CuHg2GaSe2S2 (P1)

This crystal was built from CuHg2GaSe4 (I-4) by replacing 50% of the Se by S in an ordered pattern.

r2SCAN: meta-GGA DFT (our DFT code), gave the structure
HSE06: hybrid DFT (VASP), at the r2SCAN geometry
PBEsol: plane-wave DFT (our DFT code), relaxed for itself

Computing times, on virtual CPUs of a shared AMD EPYC server
Method | k-points | One run
r2SCAN (our DFT code) | 6×6×6 | 3.4 min on 2 CPUs
r2SCAN (VASP) | 6×6×6 | not given
PBEsol (our DFT code) | 6×6×6 | 3.2 min on 1 CPU
MVS (VASP) | 6×6×6 | not given
r2SCAN+rVV10+SOC (our DFT code) | 6×6×6 | 2.2 min on 8 CPUs
HISS (our DFT code) | 3×3×3 | 2.7 min on 1 CPU
HSE06 (VASP) | 3×3×3 | not given
One run is the wall time to compute the 8-atom cell from scratch, at fixed geometry with those k-points, plus any analysis of its bands, orbitals and charges, which differs between methods. Semilocal runs correct the energies, forces and stresses of HISS (our DFT code) and HSE06 (VASP) for a coarse k-mesh, and a single run's time leaves them out.

Spin-orbit coupling is left out of the properties listed below, though the crystal holds Hg. The formation energy's elemental references include the S8 molecule. The HSE06 k-mesh is coarse, which can put its gap about 0.1 eV off.

The crystal is triclinic (P1). Its primitive cell in extended XYZ format, in Å:
8
Lattice="0.0082 5.6022 -4.0636 0.0105 5.6513 4.1316 4.0878 -5.62 -0.0328" pbc="T T T"
Cu 0.139 0.002 0.108
Ga 1.98 2.803 -1.999
S 0.154 4.193 -2.183
S 1.89 1.411 -0.162
Se 2.234 7.007 0.203
Se 3.909 -1.342 2.221
Hg 4.058 0.003 -0.079
Hg 2.052 2.83 1.998

Ga has 2 S at 2.30 to 2.31 and 2 Se at 2.42 to 2.43 Å; Cu has 2 S at 2.26 to 2.27 and 2 Se at 2.44 Å; Hg has 2 S at 2.58 to 2.61 and 2 Se at 2.67 to 2.69 Å.

Property | Method and value
Band gap (eV) | r2SCAN gives 0.10, HSE06 gives 0.74, PBEsol gives 0.03
Formation energy (eV/atom) | r2SCAN gives −0.445, PBEsol gives −0.368
Volume per atom (Å³) | r2SCAN gives 23.61, PBEsol gives 23.11
Bulk modulus (GPa) | PBEsol gives 65
Harmonic-mean electron mass (m_e) | HSE06 gives 0.079
Shear modulus (GPa) | PBEsol gives 22

The r2SCAN gap is so narrow that the bands may be crossed or inverted. The hybrid HISS in our DFT code disagrees on the band gap, giving 1.25 eV.

At 0 K, r2SCAN finds no imaginary vibration at the zone centre.